Relaxed structures: PdPtNi6

In PdPtNi6, the spins of the Ni atoms were started parallel, alternating in sign from one plane of Ni to the next, or absent. Indices refer to the conventional cell of the ordered crystal (Pmm2). The atoms, the lattice and the sizes of the moments relaxed in each state.

PdPtNi6 (Pmm2), spins ferromagnetic, relaxed in PBEsol (VASP):
{"group": "Pmm2", "cell": {"a": 4.153, "b": 5.074, "c": 4.402}, "sites": [["Ni", "1a", 0, 0, 0.822], ["Ni", "1d", 0.5, 0.5, 0.1821], ["Ni", "2g", 0, 0.248, 0.3377], ["Ni", "2h", 0.5, 0.2495, 0.6613], ["Pd", "1b", 0, 0.5, 0.8376], ["Pt", "1c", 0.5, 0, 0.1603]]}

PdPtNi6 (Pmm2), spins alternating (100) planes, relaxed in PBEsol (VASP):
{"group": "Pmm2", "cell": {"a": 4.166, "b": 5.056, "c": 4.384}, "sites": [["Ni", "1a", 0, 0, 0.8243], ["Ni", "1d", 0.5, 0.5, 0.1809], ["Ni", "2g", 0, 0.2478, 0.3355], ["Ni", "2h", 0.5, 0.2494, 0.6631], ["Pd", "1b", 0, 0.5, 0.8351], ["Pt", "1c", 0.5, 0, 0.1625]]}

PdPtNi6 (Pmm2), no spin, relaxed in PBEsol (VASP):
{"group": "Pmm2", "cell": {"a": 4.167, "b": 5.054, "c": 4.379}, "sites": [["Ni", "1a", 0, 0, 0.8251], ["Ni", "1d", 0.5, 0.5, 0.18], ["Ni", "2g", 0, 0.2474, 0.3368], ["Ni", "2h", 0.5, 0.2497, 0.6618], ["Pd", "1b", 0, 0.5, 0.8364], ["Pt", "1c", 0.5, 0, 0.1615]]}
